Monoclinic K6Au2Si5Ge3 from first principles

K6Au2Si5Ge3 was modelled from K3AuGe4 (Pmmn) by replacing 62.5% of the Ge by Si in an ordered pattern.

VASP relaxed the cell in r2SCAN, with PBE PAW potentials (Si, K_sv, Ge_d, Au), a 500 eV cutoff, Gaussian smearing of 0.02 eV. That geometry also served for the hybrid HSE06@PBE (GPAW). A copy was also relaxed with PBEsol (VASP).

Computing times, on virtual CPUs of a shared Intel Xeon server
Method | k-points | One run
r2SCAN (VASP) | 4×2×4 | not given
r2SCAN (GPAW) | 4×2×4 | 18 min on 8 CPUs
PBEsol (VASP) | 4×2×4 | not given
mBJ (VASP) | 4×2×4 | not given
HSE06@PBE (GPAW) | 2×1×2 | 64 s on 4 CPUs
One run is the wall time to compute the 16-atom cell from scratch, at fixed geometry with those k-points, plus any analysis of its bands, orbitals and charges, which differs between methods.

Property | Method and value
Band gap (eV) | r2SCAN gives 0.97, HSE06@PBE gives 1.23, PBEsol gives 0.72
Formation energy (eV/atom) | r2SCAN gives −0.243, PBEsol gives −0.191
Volume per atom (Å³) | r2SCAN gives 29.66, PBEsol gives 28.95
Harmonic-mean electron mass (m_e) | PBEsol gives 0.668
Harmonic-mean hole mass (m_e) | PBEsol gives 0.66

In r2SCAN the gap is indirect; the valence edge is mainly Au d and Si p.

At 0 K, the machine-learned potential PET-MAD-S 1.6 finds a vibration that is very soft or unstable. Its r2SCAN energy of mixing from K3AuGe4 and K3AuSi4 in the Pmmn structure is +5 meV/atom.

The crystal is monoclinic (Pm). Its primitive cell in extended XYZ format, in Å:
16
Lattice="6.6631 0 0.0003 0 11.9263 0 0.0002 0 5.9725" pbc="T T T"
K 3.328 5.963 2.553
K 0.054 0 3.422
K 6.635 2.797 0.996
K 6.635 9.129 0.996
K 3.32 3.15 4.967
K 3.32 8.776 4.967
Ge 1.354 5.963 5.646
Ge 1.963 0 0.345
Ge 5.299 5.963 5.645
Si 6.659 7.26 4.049
Si 3.369 1.288 1.917
Si 3.369 10.638 1.917
Si 4.594 0 0.317
Si 6.659 4.667 4.049
Au 3.416 0 4.072
Au 6.659 5.963 1.924